Relaxed structures from a DFT study of H on O's site in GeO2 (P3121)

They can include metastable forms and reference structures, such as a clean host or a free molecule. Learned potentials proposed many of the starting structures, and made any amorphous part.

A periodic cell (Ge24HO47, charge +1), relaxed in r2SCAN:
72
Lattice="-4.9875 -8.6387 0 -9.9751 0 0 0 0 -11.3487" pbc="T T T"
O -9.23 -4.66 -10.877
O -4.252 -4.748 -10.87
O -1.776 -0.375 -10.904
O -6.74 -0.406 -10.837
O -11.303 -2.991 -9.959
O -13.795 -7.332 -9.944
O -8.725 -7.223 -9.922
O -6.311 -3.055 -9.939
Ge -10.251 -4.315 -9.471
Ge -5.168 -4.285 -9.459
Ge -2.788 -0.003 -9.519
Ge -7.766 -0.032 -9.447
O -11.293 -5.651 -8.991
O -8.803 -1.362 -8.961
O -3.821 -1.304 -8.95
H -6.021 -5.594 -8.812
O -6.666 -8.24 -8.174
O -9.212 -3.984 -8.076
O -11.75 -8.277 -8.048
O -4.203 -3.945 -8.04
Ge -11.104 -6.709 -7.591
Ge -8.6 -2.415 -7.556
Ge -6.08 -6.777 -7.455
Ge -3.599 -2.353 -7.542
O -9.428 -6.951 -7.097
O -6.921 -2.646 -7.078
O -1.917 -2.567 -7.094
O -4.404 -6.928 -7.05
O -11.892 -5.987 -6.18
O -6.985 -5.91 -6.247
O -9.407 -1.693 -6.16
O -4.438 -1.687 -6.147
Ge -8.66 -6.221 -5.692
Ge -6.117 -1.933 -5.673
Ge -1.105 -1.911 -5.663
Ge -13.541 -6.224 -5.629
O -4.258 -4.676 -5.183
O -9.258 -4.649 -5.2
O -6.743 -0.362 -5.192
O -1.751 -0.331 -5.213
O -13.781 -7.321 -4.276
O -8.776 -7.275 -4.288
O -11.312 -2.973 -4.275
O -6.313 -2.987 -4.27
Ge -7.749 -8.619 -3.795
Ge -10.267 -4.304 -3.785
Ge -5.264 -4.307 -3.771
Ge -7.752 -0.018 -3.785
O -11.293 -5.657 -3.318
O -6.295 -5.651 -3.292
O -8.798 -1.345 -3.3
O -3.809 -1.304 -3.295
O -11.728 -8.289 -2.384
O -6.744 -8.266 -2.39
O -9.254 -3.966 -2.381
O -4.247 -3.944 -2.378
Ge -11.09 -6.72 -1.92
Ge -6.103 -6.707 -1.89
Ge -8.612 -2.4 -1.896
Ge -3.614 -2.374 -1.902
O -9.415 -6.959 -1.421
O -4.427 -6.967 -1.419
O -6.943 -2.671 -1.398
O -1.943 -2.634 -1.42
O -11.895 -6.045 -0.495
O -6.908 -6.041 -0.453
O -9.422 -1.695 -0.493
O -4.442 -1.738 -0.467
Ge -13.56 -6.316 -0.018
Ge -8.613 -6.224 -0.039
Ge -6.124 -1.968 -0.009
Ge -11.096 -1.945 -0.02

A periodic cell (Ge24HO47, charge -1), relaxed in r2SCAN:
72
Lattice="-4.9875 -8.6387 0 -9.9751 0 0 0 0 -11.3487" pbc="T T T"
Ge -8.539 -6.31 -11.29
O -4.194 -4.444 -10.98
O -6.804 -0.148 -10.96
O -9.184 -4.725 -10.874
O -1.734 -0.379 -10.838
O -11.248 -2.998 -9.973
O -13.775 -7.104 -9.941
O -6.267 -2.674 -9.934
O -8.606 -7.275 -9.812
Ge -5.558 -4.355 -9.66
Ge -12.767 -8.486 -9.509
Ge -10.198 -4.317 -9.487
Ge -2.71 -0.102 -9.381
O -11.208 -5.652 -8.965
O -3.823 -1.398 -9.021
O -8.833 -1.175 -9.005
H -6.212 -5.91 -8.691
O -4.435 -4.025 -8.182
O -11.721 -8.234 -8.101
O -9.153 -3.887 -8.138
O -6.71 -8.554 -7.93
Ge -3.727 -2.537 -7.656
Ge -8.621 -2.282 -7.64
Ge -6.102 -6.912 -7.49
Ge -11.076 -6.695 -7.546
O -2.047 -2.771 -7.101
O -6.977 -2.545 -7.095
O -9.421 -6.968 -7.021
O -4.424 -7.2 -6.927
O -11.934 -5.985 -6.177
O -9.511 -1.726 -6.224
O -4.454 -1.735 -6.23
O -6.881 -6.253 -6.001
Ge -1.212 -1.995 -5.758
Ge -13.599 -6.284 -5.668
Ge -6.115 -1.909 -5.701
Ge -8.578 -6.327 -5.603
O -9.181 -4.726 -5.181
O -4.296 -4.712 -5.231
O -1.782 -0.429 -5.191
O -6.728 -0.336 -5.186
O -11.28 -3.031 -4.317
O -6.319 -2.986 -4.307
O -8.832 -7.374 -4.199
O -13.693 -7.22 -4.167
Ge -12.691 -8.6 -3.759
Ge -10.209 -4.321 -3.804
Ge -5.277 -4.319 -3.816
Ge -2.747 -0.048 -3.769
O -11.193 -5.68 -3.283
O -6.322 -5.627 -3.264
O -3.774 -1.395 -3.323
O -8.773 -1.285 -3.308
O -11.655 -8.275 -2.368
O -6.677 -8.294 -2.403
O -4.255 -3.963 -2.419
O -9.196 -3.925 -2.409
Ge -6.057 -6.72 -1.9
Ge -8.574 -2.356 -1.918
Ge -3.649 -2.403 -1.874
Ge -11.053 -6.703 -1.848
O -4.387 -6.898 -1.382
O -1.964 -2.635 -1.405
O -6.899 -2.521 -1.422
O -9.401 -7.014 -1.31
O -4.45 -1.519 -0.58
O -6.882 -6.07 -0.478
O -11.886 -5.919 -0.509
O -9.426 -1.693 -0.521
Ge -3.61 -6.041 -0.02
Ge -1.12 -1.936 -0.024
Ge -6.116 -1.73 -0.028

A periodic cell (Ge24HO47, atomic moments summing to 0.8 μB), relaxed in r2SCAN:
72
Lattice="-4.9875 -8.6387 0 -9.9751 0 0 0 0 -11.3487" pbc="T T T"
Ge -8.569 -6.264 -11.331
O -9.2 -4.692 -10.859
O -4.153 -4.596 -10.931
O -1.77 -0.383 -10.866
O -6.765 -0.285 -10.88
O -11.279 -2.997 -9.961
O -6.277 -2.9 -9.965
O -13.786 -7.225 -9.945
O -8.647 -7.237 -9.855
Ge -5.27 -4.307 -9.561
Ge -12.76 -8.581 -9.464
Ge -10.23 -4.319 -9.468
Ge -2.754 -0.057 -9.437
O -11.255 -5.655 -8.969
O -8.809 -1.281 -8.983
O -3.854 -1.343 -8.981
H -6.069 -5.639 -8.856
O -11.734 -8.256 -8.065
O -4.258 -3.974 -8.122
O -9.188 -3.937 -8.095
O -6.722 -8.428 -8.019
Ge -11.093 -6.7 -7.552
Ge -8.61 -2.352 -7.589
Ge -3.642 -2.422 -7.587
Ge -6.129 -6.811 -7.538
O -6.941 -2.603 -7.095
O -1.963 -2.642 -7.091
O -4.455 -7.081 -7.001
O -9.428 -6.956 -7.047
O -11.938 -5.993 -6.173
O -9.444 -1.704 -6.175
O -4.441 -1.72 -6.175
O -6.923 -6.097 -6.104
Ge -3.628 -6.274 -5.67
Ge -6.117 -1.927 -5.688
Ge -1.146 -1.932 -5.695
Ge -8.609 -6.268 -5.64
O -9.237 -4.688 -5.193
O -4.281 -4.705 -5.209
O -6.741 -0.357 -5.193
O -1.748 -0.361 -5.175
O -11.296 -2.993 -4.288
O -6.321 -2.995 -4.294
O -13.74 -7.273 -4.218
O -8.811 -7.32 -4.234
Ge -12.717 -8.63 -3.774
Ge -7.738 -8.635 -3.766
Ge -10.244 -4.31 -3.792
Ge -5.273 -4.32 -3.8
O -11.251 -5.662 -3.288
O -6.317 -5.633 -3.259
O -8.789 -1.312 -3.299
O -3.788 -1.336 -3.304
O -11.674 -8.291 -2.386
O -6.717 -8.267 -2.369
O -4.252 -3.951 -2.406
O -9.229 -3.947 -2.391
Ge -11.049 -6.722 -1.893
Ge -6.077 -6.703 -1.875
Ge -8.6 -2.379 -1.907
Ge -3.625 -2.388 -1.897
O -9.383 -6.985 -1.368
O -4.4 -6.933 -1.397
O -6.924 -2.586 -1.418
O -1.953 -2.643 -1.408
O -11.859 -6.019 -0.491
O -9.426 -1.694 -0.502
O -4.444 -1.634 -0.524
O -6.878 -6.036 -0.436
Ge -13.543 -6.196 -0.022
Ge -6.12 -1.851 -0.026
Ge -1.123 -1.942 -0.018

A periodic cell (Ge24HO47, charge +1), relaxed in r2SCAN:
72
Lattice="-4.9875 -8.6387 0 -9.9751 0 0 0 0 -11.3487" pbc="T T T"
Ge -8.561 -6.234 -11.338
O -4.22 -4.65 -10.872
O -1.777 -0.37 -10.887
O -6.705 -0.347 -10.881
O -9.178 -4.663 -10.842
O -13.775 -7.279 -9.974
O -11.285 -2.991 -9.974
O -6.252 -2.968 -9.956
O -8.672 -7.225 -9.871
Ge -5.319 -4.403 -9.493
Ge -10.251 -4.325 -9.477
Ge -7.781 -0.009 -9.525
Ge -2.776 -0.038 -9.477
H -6.21 -5.565 -9.098
O -8.809 -1.359 -9.052
O -11.286 -5.676 -9.037
O -3.876 -1.321 -9
O -6.636 -8.449 -8.123
O -11.833 -8.286 -8.066
O -4.308 -4.002 -8.082
O -9.286 -3.949 -8.038
Ge -11.206 -6.713 -7.616
Ge -8.629 -2.369 -7.622
Ge -3.725 -2.424 -7.622
O -2.045 -2.653 -7.097
O -6.986 -2.614 -7.059
O -9.564 -6.969 -7.03
O -4.578 -7.128 -6.831
Ge -6.254 -7.567 -6.692
O -12.032 -5.93 -6.264
O -9.513 -1.606 -6.271
O -7.096 -6.127 -6.174
O -4.481 -1.663 -6.214
Ge -1.165 -1.98 -5.754
Ge -8.797 -6.183 -5.664
Ge -6.151 -1.865 -5.694
Ge -3.653 -6.214 -5.611
O -1.734 -0.235 -5.34
O -9.322 -4.583 -5.19
O -4.325 -4.644 -5.21
O -6.782 -0.29 -5.221
O -8.88 -7.271 -4.262
O -6.314 -2.891 -4.262
O -13.742 -7.219 -4.165
O -11.303 -2.858 -4.25
Ge -12.703 -8.584 -3.758
Ge -7.763 -8.523 -3.779
Ge -5.281 -4.228 -3.781
Ge -10.273 -4.211 -3.731
O -3.681 -1.317 -3.383
O -11.259 -5.595 -3.292
O -6.304 -5.572 -3.277
O -8.755 -1.283 -3.288
O -6.639 -8.203 -2.483
O -11.629 -8.247 -2.401
O -9.226 -3.886 -2.365
O -4.213 -3.892 -2.42
Ge -11.045 -6.669 -1.893
Ge -6.043 -6.638 -1.892
Ge -8.557 -2.327 -1.876
Ge -3.564 -2.337 -1.923
O -9.365 -6.919 -1.403
O -4.375 -6.901 -1.423
O -6.892 -2.614 -1.403
O -1.894 -2.595 -1.44
O -4.406 -1.609 -0.557
O -11.86 -5.98 -0.492
O -6.871 -6.031 -0.453
O -9.397 -1.636 -0.486
Ge -13.54 -6.204 -0.01
Ge -11.066 -1.923 -0.013
Ge -6.055 -1.917 -0.005

A periodic cell (Ge24HO47, charge +1), relaxed in r2SCAN:
72
Lattice="-4.9875 -8.6387 0 -9.9751 0 0 0 0 -11.3487" pbc="T T T"
Ge -8.529 -6.247 -11.33
O -9.179 -4.68 -10.867
O -4.243 -4.656 -10.88
O -1.748 -0.383 -10.898
O -6.688 -0.322 -10.895
O -13.767 -7.278 -9.97
O -11.264 -3 -9.972
O -6.228 -2.92 -9.96
O -8.527 -7.175 -9.817
Ge -5.338 -4.382 -9.501
Ge -10.229 -4.337 -9.487
Ge -7.763 -0.006 -9.53
Ge -2.707 -0.045 -9.462
H -6.272 -5.509 -9.108
O -8.792 -1.356 -9.059
O -11.252 -5.693 -9.034
O -3.84 -1.308 -9.008
O -6.568 -8.519 -8.101
O -11.809 -8.295 -8.07
O -9.242 -3.96 -8.063
O -4.305 -3.996 -8.102
Ge -11.171 -6.729 -7.612
Ge -8.601 -2.376 -7.638
Ge -3.706 -2.426 -7.637
O -2.034 -2.69 -7.099
O -6.958 -2.612 -7.073
O -9.53 -7.005 -7.032
O -4.523 -7.161 -6.817
Ge -6.198 -7.605 -6.684
O -11.987 -5.943 -6.254
O -9.49 -1.644 -6.276
O -7.056 -6.165 -6.192
O -4.457 -1.657 -6.23
Ge -11.117 -2.022 -5.762
Ge -8.754 -6.219 -5.672
Ge -6.125 -1.867 -5.705
Ge -3.609 -6.227 -5.602
O -1.695 -0.271 -5.339
O -4.289 -4.656 -5.221
O -9.288 -4.623 -5.201
O -6.758 -0.297 -5.217
O -8.835 -7.297 -4.262
O -11.274 -2.907 -4.261
O -6.283 -2.901 -4.279
O -13.707 -7.222 -4.15
Ge -12.682 -8.6 -3.752
Ge -7.724 -8.558 -3.788
Ge -5.254 -4.24 -3.799
Ge -10.237 -4.253 -3.741
O -3.642 -1.354 -3.403
O -11.214 -5.636 -3.281
O -6.276 -5.592 -3.312
O -8.739 -1.301 -3.301
O -6.607 -8.222 -2.492
O -11.622 -8.271 -2.383
O -9.184 -3.913 -2.382
O -4.202 -3.911 -2.423
Ge -11.037 -6.695 -1.865
Ge -6.023 -6.646 -1.916
Ge -3.545 -2.358 -1.931
Ge -8.538 -2.347 -1.889
O -4.363 -6.912 -1.424
O -6.869 -2.61 -1.415
O -1.878 -2.621 -1.44
O -9.374 -6.99 -1.34
O -4.387 -1.601 -0.58
O -11.866 -5.969 -0.491
O -6.861 -6.013 -0.5
O -9.378 -1.663 -0.496
Ge -13.544 -6.204 -0.009
Ge -11.047 -1.942 -0.019
Ge -6.038 -1.892 -0.026

A periodic cell (Ge24HO47, charge -1), relaxed in r2SCAN:
72
Lattice="-4.9875 -8.6387 0 -9.9751 0 0 0 0 -11.3487" pbc="T T T"
Ge -8.547 -6.31 -11.28
O -4.174 -4.447 -10.971
O -9.188 -4.726 -10.859
O -6.819 -0.163 -10.93
O -1.753 -0.376 -10.832
O -11.255 -2.996 -9.966
O -13.774 -7.092 -9.934
O -6.296 -2.72 -9.945
O -8.627 -7.278 -9.805
Ge -5.5 -4.339 -9.651
Ge -12.779 -8.477 -9.482
Ge -10.206 -4.313 -9.475
Ge -2.723 -0.099 -9.369
O -3.831 -1.408 -9.026
O -8.846 -1.168 -8.991
O -11.22 -5.64 -8.945
H -6.166 -5.811 -8.807
O -4.425 -4.013 -8.166
O -11.724 -8.223 -8.084
O -9.156 -3.881 -8.129
O -6.733 -8.551 -7.916
Ge -3.726 -2.518 -7.64
Ge -8.633 -2.275 -7.627
Ge -6.123 -6.873 -7.53
Ge -11.086 -6.681 -7.523
O -2.053 -2.763 -7.082
O -6.982 -2.527 -7.095
O -9.431 -6.958 -7.004
O -4.44 -7.192 -6.943
O -11.955 -5.975 -6.161
O -9.519 -1.714 -6.213
O -4.464 -1.723 -6.221
O -6.875 -6.246 -5.994
Ge -3.652 -6.289 -5.673
Ge -1.22 -1.981 -5.741
Ge -6.126 -1.9 -5.693
Ge -8.567 -6.32 -5.595
O -9.178 -4.717 -5.178
O -4.318 -4.712 -5.228
O -1.792 -0.422 -5.166
O -6.738 -0.328 -5.176
O -11.282 -3.026 -4.308
O -6.33 -2.979 -4.302
O -8.836 -7.359 -4.186
O -13.712 -7.216 -4.164
Ge -12.706 -8.593 -3.751
Ge -10.212 -4.32 -3.807
Ge -5.292 -4.316 -3.813
Ge -2.757 -0.033 -3.748
O -11.198 -5.679 -3.285
O -3.79 -1.378 -3.306
O -8.784 -1.28 -3.303
O -6.342 -5.614 -3.244
O -11.669 -8.268 -2.36
O -6.684 -8.282 -2.382
O -4.272 -3.956 -2.414
O -9.209 -3.926 -2.403
Ge -11.046 -6.7 -1.854
Ge -6.067 -6.707 -1.883
Ge -8.592 -2.355 -1.914
Ge -3.669 -2.396 -1.865
O -4.392 -6.885 -1.379
O -1.988 -2.634 -1.392
O -6.92 -2.522 -1.416
O -9.397 -7.011 -1.309
O -4.475 -1.522 -0.566
O -11.875 -5.924 -0.506
O -9.446 -1.69 -0.519
O -6.883 -6.064 -0.45
Ge -3.595 -6.049 -0.022
Ge -1.137 -1.932 -0.018
Ge -6.141 -1.74 -0.017

A periodic cell (Ge24HO47, charge -1), relaxed in r2SCAN:
72
Lattice="-4.9875 -8.6387 0 -9.9751 0 0 0 0 -11.3487" pbc="T T T"
Ge -6.16 -2.022 -11.246
O -9.274 -4.613 -10.905
O -1.856 -0.399 -10.931
O -4.261 -4.678 -10.849
O -6.788 -0.432 -10.837
O -9.003 -7.359 -10.145
O -13.729 -7.274 -9.979
O -6.332 -3.079 -9.857
O -11.312 -2.965 -9.937
Ge -7.774 -8.479 -9.53
Ge -10.238 -4.272 -9.458
Ge -12.734 -8.604 -9.431
Ge -5.257 -4.43 -9.373
O -11.23 -5.634 -8.967
H -6.062 -5.62 -8.9
O -8.801 -1.266 -8.87
O -3.787 -1.1 -8.814
O -6.646 -7.529 -8.615
O -11.689 -8.248 -8.058
O -9.138 -3.946 -8.12
O -4.098 -3.884 -8.134
Ge -11.033 -6.691 -7.56
Ge -3.536 -2.33 -7.572
Ge -8.501 -2.408 -7.546
O -4.386 -6.886 -7.159
O -9.379 -6.994 -7.072
O -6.811 -2.646 -7.109
O -1.833 -2.469 -7.149
Ge -5.944 -7.853 -6.949
O -11.867 -5.957 -6.185
O -6.814 -6.433 -6.087
O -4.352 -1.776 -6.095
O -9.229 -1.852 -6.043
Ge -13.559 -6.228 -5.757
Ge -1.02 -1.69 -5.758
Ge -6.039 -1.988 -5.658
Ge -8.498 -6.398 -5.643
O -9.063 -4.774 -5.223
O -4.233 -4.699 -5.159
O -6.666 -0.41 -5.186
O -1.888 -0.407 -4.878
O -11.19 -2.931 -4.46
O -13.751 -7.328 -4.367
O -6.31 -3.053 -4.271
O -8.971 -7.388 -4.234
Ge -10.179 -4.256 -3.952
Ge -12.696 -8.624 -3.825
Ge -5.283 -4.399 -3.781
Ge -2.972 -0.03 -3.566
O -11.313 -5.511 -3.407
O -6.352 -5.701 -3.26
O -8.761 -1.271 -3.261
O -4.03 -1.349 -3.093
O -9.233 -3.917 -2.48
O -11.708 -8.173 -2.437
O -4.308 -4.053 -2.341
O -6.918 -8.249 -2.202
Ge -11.111 -6.573 -2.023
Ge -8.613 -2.383 -1.9
Ge -6.171 -6.708 -1.817
Ge -3.713 -2.495 -1.787
O -9.427 -6.778 -1.551
O -4.484 -6.96 -1.387
O -2.003 -2.686 -1.412
O -6.959 -2.648 -1.351
O -11.932 -5.955 -0.581
O -9.486 -1.714 -0.514
O -6.964 -5.98 -0.408
O -4.465 -1.838 -0.337
Ge -8.688 -6.191 -0.066
Ge -3.61 -6.218 -0.034
Ge -1.187 -1.948 -0.028

A periodic cell (Ge24HO47, charge -1), relaxed in r2SCAN:
72
Lattice="-4.9875 -8.6387 0 -9.9751 0 0 0 0 -11.3487" pbc="T T T"
Ge -6.181 -1.993 -11.265
O -9.29 -4.593 -10.91
O -4.26 -4.642 -10.859
O -1.868 -0.375 -10.936
O -6.809 -0.407 -10.846
O -9.031 -7.339 -10.166
O -13.75 -7.249 -9.988
O -6.353 -3.055 -9.88
O -11.328 -2.945 -9.935
Ge -7.788 -8.438 -9.543
Ge -10.254 -4.255 -9.463
Ge -12.751 -8.576 -9.438
Ge -5.279 -4.405 -9.393
O -11.252 -5.608 -8.965
H -6.076 -5.608 -8.938
O -8.826 -1.231 -8.874
O -3.782 -1.07 -8.819
O -6.675 -7.453 -8.646
O -11.698 -8.228 -8.07
O -9.156 -3.919 -8.124
O -4.14 -3.849 -8.142
Ge -11.049 -6.671 -7.562
Ge -8.528 -2.377 -7.554
Ge -3.561 -2.304 -7.578
O -4.392 -6.881 -7.166
O -9.391 -6.968 -7.087
O -6.836 -2.602 -7.117
O -1.868 -2.49 -7.132
Ge -5.968 -7.838 -6.986
O -11.883 -5.948 -6.182
O -6.819 -6.414 -6.096
O -4.374 -1.732 -6.105
O -9.266 -1.832 -6.049
Ge -3.605 -6.213 -5.763
Ge -8.502 -6.384 -5.658
Ge -6.061 -1.951 -5.666
Ge -1.05 -1.728 -5.741
O -9.078 -4.767 -5.219
O -4.251 -4.676 -5.178
O -6.702 -0.381 -5.188
O -1.838 -0.396 -4.871
O -13.769 -7.293 -4.355
O -11.216 -2.951 -4.44
O -8.967 -7.393 -4.26
O -6.322 -3.022 -4.283
Ge -10.193 -4.271 -3.94
Ge -12.729 -8.604 -3.823
Ge -5.294 -4.37 -3.796
Ge -2.956 -0.017 -3.583
O -11.327 -5.524 -3.404
O -6.367 -5.667 -3.27
O -8.797 -1.254 -3.265
O -4.014 -1.338 -3.117
O -9.247 -3.909 -2.476
O -11.737 -8.177 -2.427
O -4.32 -4.028 -2.354
O -6.919 -8.221 -2.211
Ge -11.128 -6.581 -2.017
Ge -8.639 -2.365 -1.905
Ge -6.179 -6.676 -1.83
Ge -3.721 -2.474 -1.796
O -9.437 -6.766 -1.565
O -4.492 -6.924 -1.399
O -2.015 -2.666 -1.409
O -6.98 -2.621 -1.368
O -11.937 -5.946 -0.576
O -9.499 -1.699 -0.511
O -6.979 -5.954 -0.421
O -4.487 -1.802 -0.359
Ge -8.702 -6.167 -0.081
Ge -3.622 -6.189 -0.039
Ge -1.2 -1.926 -0.024

A periodic cell (Ge54HO107, charge +1), relaxed in r2SCAN:
162
Lattice="7.4813 -4.3193 -11.3487 0 8.6387 -11.3487 7.4813 4.3193 11.3487" pbc="T T T"
O 7.919 5.768 -18.153
Ge 6.24 5.34 -18
O 7.964 2.675 -17.611
Ge 6.346 2.283 -17.086
O 5.764 4.025 -16.663
O 6.161 1.39 -15.598
O 8.711 5.692 -15.491
Ge 7.188 0.015 -15.104
Ge 9.732 4.314 -15.085
Ge 4.688 4.376 -15.12
O 8.67 2.983 -14.644
O 6.173 7.315 -14.645
O 11.151 7.309 -14.626
O 5.793 4.695 -13.809
O 8.21 0.373 -13.72
O 10.758 4.661 -13.696
Ge 8.854 1.937 -13.228
Ge 11.357 6.25 -13.226
Ge 6.384 6.27 -13.239
O 5.559 1.689 -12.751
O 3.045 6.008 -12.777
O 8.041 5.999 -12.737
O 8.033 2.644 -11.837
O 5.531 6.921 -11.842
O 10.533 6.934 -11.819
Ge 8.866 -1.905 -11.357
Ge 3.853 6.69 -11.357
Ge 6.372 2.36 -11.324
Ge 8.861 6.685 -11.328
O 5.709 3.931 -10.873
O 10.695 3.934 -10.856
O 13.19 8.247 -10.853
O 3.232 8.266 -10.881
O 8.212 8.252 -10.857
O 8.222 -0.354 -10.85
O 8.657 -2.973 -9.96
O 11.147 1.319 -9.952
O 3.655 5.628 -9.961
O 6.176 1.306 -9.931
O 8.641 5.619 -9.939
O 13.647 5.633 -9.944
Ge 4.7 4.297 -9.471
Ge 9.655 4.259 -9.468
Ge 2.202 8.636 -9.497
Ge 7.162 8.606 -9.482
Ge 7.148 -0.101 -9.449
Ge 12.186 8.577 -9.449
H 6.259 -1.26 -9.051
O 8.616 2.93 -8.981
O 3.651 2.969 -8.98
O 1.172 7.284 -9.029
O 6.123 7.275 -8.992
O 11.089 7.29 -8.969
O 8.177 0.298 -8.056
O 10.653 4.635 -8.054
O 5.696 4.663 -8.057
O 13.3 8.794 -8.085
O 3.167 8.989 -8.059
O 8.148 8.98 -8.065
Ge 3.82 1.932 -7.56
Ge 8.806 1.863 -7.579
Ge 1.369 6.244 -7.622
Ge 6.324 6.235 -7.576
Ge 11.251 6.209 -7.579
O 5.484 1.673 -7.054
O 10.485 1.66 -7.079
O 3.016 6.019 -7.072
O 7.998 6.011 -7.077
O 12.931 5.955 -7.083
O 5.396 -1.854 -6.15
O 10.449 -1.667 -6.228
O 2.992 2.647 -6.171
O 8.005 2.592 -6.178
O 12.975 2.608 -6.169
O 10.485 6.946 -6.172
O 5.512 6.951 -6.179
Ge 3.688 -1.908 -5.662
Ge 1.317 2.418 -5.686
Ge 6.331 2.392 -5.682
Ge 11.298 2.37 -5.684
Ge 3.842 6.725 -5.676
Ge 8.806 6.71 -5.673
Ge 8.849 -1.945 -5.589
O 8.168 -0.379 -5.192
O 3.159 -0.32 -5.184
O 0.667 3.988 -5.197
O 5.71 3.967 -5.202
O 10.693 3.952 -5.2
O 3.2 8.29 -5.187
O 8.192 8.284 -5.187
O 11.123 1.339 -4.256
O 1.124 1.384 -4.26
O 6.148 1.351 -4.262
O 3.657 5.663 -4.278
O 8.653 5.657 -4.264
O 11.069 9.949 -4.272
O 6.129 9.97 -4.267
Ge 7.198 0.033 -3.771
Ge 12.175 0.016 -3.766
Ge 2.163 0.058 -3.758
Ge 4.705 4.332 -3.795
Ge 9.696 4.322 -3.791
Ge 7.181 8.646 -3.783
O 11.25 7.274 -3.362
O 3.664 2.997 -3.309
O 8.674 2.985 -3.279
O 13.61 3.026 -3.259
O 6.154 7.305 -3.297
O 8.646 11.646 -3.297
O 3.22 0.387 -2.39
O 8.23 0.366 -2.38
O 13.205 0.383 -2.379
O 5.716 4.681 -2.391
O 10.728 4.689 -2.402
O 8.217 9.01 -2.398
Ge 8.863 1.931 -1.875
Ge 13.843 1.943 -1.876
Ge 3.871 1.95 -1.903
Ge 6.351 6.246 -1.896
Ge 11.376 6.242 -1.906
Ge 8.847 10.575 -1.904
O 0.562 1.712 -1.413
O 5.545 1.693 -1.422
O 10.528 1.664 -1.353
O 3.048 6.006 -1.41
O 8.028 6.008 -1.418
O 5.554 10.334 -1.406
O 3.061 2.639 -0.494
O 8.034 2.618 -0.478
O 5.539 6.94 -0.489
O 10.522 6.964 -0.541
O 8.04 11.263 -0.49
O 13.042 2.599 -0.439
Ge 6.354 2.383 -0.009
Ge 11.359 2.372 0.03
Ge 3.866 6.695 -0.003
Ge 8.856 6.701 -0.023
Ge 6.371 11.007 0.004
O 5.724 3.95 0.48
O 10.739 3.943 0.517
O 8.217 8.262 0.485
O 6.14 1.314 1.383
O 8.669 5.645 1.381
O 11.266 1.38 1.5
Ge 4.7 4.301 1.876
Ge 9.689 4.31 1.893
Ge 7.193 8.605 1.882
O 3.658 2.962 2.345
O 8.639 2.973 2.353
O 6.142 7.286 2.374
O 5.7 4.655 3.29
O 10.679 4.671 3.311
O 8.187 8.994 3.298
Ge 3.818 1.916 3.756
Ge 8.754 1.916 3.761
Ge 6.314 6.23 3.781
O 10.413 1.648 4.301
O 5.476 1.677 4.284
O 7.992 6.016 4.271
O 7.962 2.633 5.164
Ge 6.296 2.388 5.678
O 5.677 3.959 6.163
